Relaxed structures: TiCo2Al

Films of TiCo2Al with (110) faces were cut to different thicknesses. Each has the bulk's composition, and bare surfaces. The in-plane lattice was held at the bulk's, and all atoms relaxed.

The (110) surface of TiCo2Al (P4/mmm), 4.1 Å film, relaxed in PBEsol (VASP):
8
Lattice="5.6018 0 0 0 4.1344 0 0 0 15.0672" pbc="T T F"
Al 0 2.067 6.35
Ti 2.801 2.067 6.445
Co 1.402 0 6.715
Co 4.2 0 6.715
Co 1.402 2.067 8.352
Co 4.2 2.067 8.352
Ti 2.801 0 8.622
Al 0 0 8.717

The (110) surface of TiCo2Al (P4/mmm), 6.2 Å film, relaxed in PBEsol (VASP):
12
Lattice="5.6018 0 0 0 4.1344 0 0 0 17.1343" pbc="T T F"
Al 0 2.067 6.42
Ti 2.801 2.067 6.425
Co 1.37 0 6.661
Co 4.232 0 6.661
Al 0 0 8.567
Ti 2.801 0 8.567
Co 1.435 2.067 8.567
Co 4.167 2.067 8.567
Co 1.37 0 10.474
Co 4.232 0 10.474
Al 0 2.067 10.714
Ti 2.801 2.067 10.71

The (110) surface of TiCo2Al (P4/mmm), 8.3 Å film, relaxed in PBEsol (VASP):
16
Lattice="5.6018 0 0 0 4.1344 0 0 0 19.2015" pbc="T T F"
Al 0 2.067 6.397
Ti 2.801 2.067 6.414
Co 1.357 0 6.691
Co 4.244 0 6.691
Ti 2.801 0 8.538
Co 1.42 2.067 8.524
Co 4.182 2.067 8.524
Al 0 0 8.644
Al 0 2.067 10.558
Co 1.42 0 10.678
Co 4.182 0 10.678
Ti 2.801 2.067 10.663
Co 1.357 2.067 12.511
Co 4.244 2.067 12.511
Al 0 0 12.805
Ti 2.801 0 12.787
